Relaxed structures from a DFT study of Cr on Al's site in AlAs (F-43m)

They can include metastable forms and reference structures, such as a clean host or a free molecule. Learned potentials proposed many of the starting structures, and made any amorphous part.

A periodic cell (Al26As27Cr, net moment 3 μB), relaxed in HSE06:
54
Lattice="-8.5181 0 8.5181 0 8.5181 8.5181 -8.5181 8.5181 0" pbc="T T T"
Al -5.686 5.702 0.018
Al -2.835 5.656 2.833
Al -2.847 0.034 2.851
Al -8.518 5.699 2.855
Al -5.643 8.506 2.894
Al -8.502 11.347 2.856
As -4.272 4.264 4.261
As -7.098 7.102 4.29
As -9.941 9.954 4.276
Al -5.69 0.037 5.685
Al -2.847 2.856 5.688
Al -11.363 5.685 5.694
Al -5.698 5.657 5.703
Al -8.525 8.524 5.695
Al -2.881 8.511 5.65
Al -5.687 11.371 5.694
As -7.117 4.232 7.119
As -9.941 7.103 7.113
As -4.283 7.103 7.101
As -12.779 9.954 7.108
As -7.11 9.954 7.111
As -9.947 12.802 7.102
Cr -8.519 0.077 8.534
Al -8.527 5.666 8.528
Al -2.845 5.704 8.519
Al -11.364 8.522 8.526
Al -5.693 8.522 8.525
Al -14.202 11.344 8.549
Al -2.846 11.343 8.501
Al -8.529 11.377 8.523
As -9.935 4.228 9.937
As -7.111 7.101 9.941
As -9.946 9.954 9.939
As -4.271 9.951 9.938
As -12.78 12.797 9.947
As -7.11 12.799 9.943
As -9.934 15.644 9.946
As -12.769 7.1 9.955
As -15.556 9.902 10.019
Al -5.688 5.689 11.366
Al -8.53 8.52 11.355
Al -11.36 11.37 11.366
Al -5.694 11.368 11.356
As -9.955 7.101 12.764
As -12.783 9.964 12.79
As -7.116 9.951 12.773
As -15.621 12.797 12.793
As -9.942 12.797 12.784
As -12.785 15.631 12.789
Al -8.535 5.704 14.2
Al -8.55 11.343 14.203
As -10.003 9.905 15.561
As -12.791 12.796 15.63
As -15.629 15.645 15.631
